Relaxed structures: Na3LiCl3I

Biaxial strain was applied to Na3LiCl3I in the (0001) plane. Positive strain is tensile. Indices refer to the conventional cell of the ordered crystal (R3m). The atoms and the rest of the lattice relaxed, so that the only stress is the imposed one.

Na3LiCl3I (R3m), unstable to distortion according to a learned potential, relaxed in PBEsol (VASP):
{"group": "R3m", "cell": {"a": 4.02, "c": 39.646}, "sites": [["Cl", "3a", 0, 0, 0.1178], ["Cl", "3a", 0, 0, 0.3704], ["Cl", "3a", 0, 0, 0.6353], ["I", "3a", 0, 0, 0.8765], ["Li", "3a", 0, 0, 0.0029], ["Na", "3a", 0, 0, 0.2615], ["Na", "3a", 0, 0, 0.4915], ["Na", "3a", 0, 0, 0.7441]]}

Na3LiCl3I (R3m), -1% biaxial strain in the (0001) plane, relaxed in PBEsol (VASP):
{"group": "R3m", "cell": {"a": 3.98, "c": 39.963}, "sites": [["Cl", "3a", 0, 0, 0.3647], ["Cl", "3a", 0, 0, 0.6296], ["Cl", "3a", 0, 0, 0.8822], ["I", "3a", 0, 0, 0.1235], ["Li", "3a", 0, 0, 0.9971], ["Na", "3a", 0, 0, 0.2558], ["Na", "3a", 0, 0, 0.5085], ["Na", "3a", 0, 0, 0.7385]]}

Na3LiCl3I (R3m), +1% biaxial strain in the (0001) plane, relaxed in PBEsol (VASP):
{"group": "R3m", "cell": {"a": 4.06, "c": 39.323}, "sites": [["Cl", "3a", 0, 0, 0.3648], ["Cl", "3a", 0, 0, 0.6295], ["Cl", "3a", 0, 0, 0.8822], ["I", "3a", 0, 0, 0.1235], ["Li", "3a", 0, 0, 0.9971], ["Na", "3a", 0, 0, 0.2559], ["Na", "3a", 0, 0, 0.5086], ["Na", "3a", 0, 0, 0.7384]]}

Na3LiCl3I (R3m), +2% biaxial strain in the (0001) plane, relaxed in PBEsol (VASP):
{"group": "R3m", "cell": {"a": 4.1, "c": 38.993}, "sites": [["Cl", "3a", 0, 0, 0.3648], ["Cl", "3a", 0, 0, 0.6294], ["Cl", "3a", 0, 0, 0.8823], ["I", "3a", 0, 0, 0.1235], ["Li", "3a", 0, 0, 0.9971], ["Na", "3a", 0, 0, 0.2559], ["Na", "3a", 0, 0, 0.5086], ["Na", "3a", 0, 0, 0.7384]]}

Na3LiCl3I (R3m), +2% biaxial strain in the (0001) plane, other dimensions held, relaxed in PBEsol (VASP):
{"group": "R3m", "cell": {"a": 4.1, "c": 39.646}, "sites": [["Cl", "3a", 0, 0, 0.3649], ["Cl", "3a", 0, 0, 0.6294], ["Cl", "3a", 0, 0, 0.8822], ["I", "3a", 0, 0, 0.1235], ["Li", "3a", 0, 0, 0.9971], ["Na", "3a", 0, 0, 0.2558], ["Na", "3a", 0, 0, 0.5085], ["Na", "3a", 0, 0, 0.7386]]}
